Crystal record: AsGa2AlN4 (P-4m2)

AsGa2AlN4 was derived from InGa2AlP4 (P-4m2; itself made from GaAlP2 by substitution) by replacing In by As, then replacing P by N.

How was it computed?
PBEsol: plane-wave DFT (our DFT code), gave the structure
PET-OMAD-S: machine-learned potential, relaxed for itself
LAK: meta-GGA DFT (VASP), at the PBEsol geometry
LDA: plane-wave DFT (VASP), relaxed for itself

Computing times, on virtual CPUs of a shared Intel Xeon (Granite Rapids) server
Method | k-points | One run
PBEsol (our DFT code) | 8×8×3 | 34 s on 1 CPU
LDA (VASP) | 8×8×3 | not given
LAK (VASP) | 8×8×3 | not given
PET-OMAD-S | n/a | under 1 s on 1 CPU
One run is the wall time to compute the 8-atom cell from scratch, at fixed geometry with those k-points, plus any analysis of its bands, orbitals and charges, which differs between methods.

A machine-learned potential finds that this structure, once disturbed, distorts and gains at least 131 meV per atom.

Where are the atoms?
The crystal is tetragonal (P-4m2). Its primitive cell in extended XYZ format, in Å:
8
Lattice="3.216 0 0 0 3.216 0 0 0 9.3471" pbc="T T T"
Al 1.608 1.608 4.674
N 0 1.608 7.928
N 1.608 0 1.419
N 0 1.608 3.648
N 1.608 0 5.699
Ga 0 0 6.822
Ga 0 0 2.525
As 1.608 1.608 0

Al has 4 N at 1.91 Å; Ga has 4 N at 1.95 to 1.96 Å; As has 4 N at 2.14 Å.

What is known of its stability?
At 0 K, PBEsol finds it unstable, with imaginary vibration at the zone centre (down to 188i cm⁻¹).

What does the calculation predict?
Property | PBEsol | PET-OMAD-S | LAK | LDA
Band gap (eV) | 0.00 | n/a | 0.11 | 0.00
Formation energy (eV/atom) | −0.296 | −0.319 | n/a | −0.514
Volume per atom (Å³) | 12.08 | 12.06 | n/a | 11.82
Highest TO phonon at Γ (cm⁻¹) | 674 | 664 | n/a | n/a

It has no band gap in PBEsol. In VASP, PBEsol gives a formation energy of −0.338 eV/atom.